Relaxed structures: MoRu

In MoRu, every Mo atom was replaced by Nb or W. Each began in the structure of MoRu, and the atoms and the lattice relaxed within its symmetry.

NbRu (P-6m2), relaxed in PBEsol:
{"group": "P-6m2", "cell": {"a": 2.843, "c": 4.384}, "sites": [["Nb", "1b", 0, 0, 0.5], ["Ru", "1e", "2/3", "1/3", 0]]}

WRu (P-6m2), relaxed in PBEsol:
{"group": "P-6m2", "cell": {"a": 2.754, "c": 4.423}, "sites": [["Ru", "1e", "2/3", "1/3", 0], ["W", "1b", 0, 0, 0.5]]}

NbRu (P-6m2), held on the lattice of MoRu, relaxed in PBEsol:
{"group": "P-6m2", "cell": {"a": 2.739, "c": 4.402}, "sites": [["Nb", "1b", 0, 0, 0.5], ["Ru", "1e", "2/3", "1/3", 0]]}
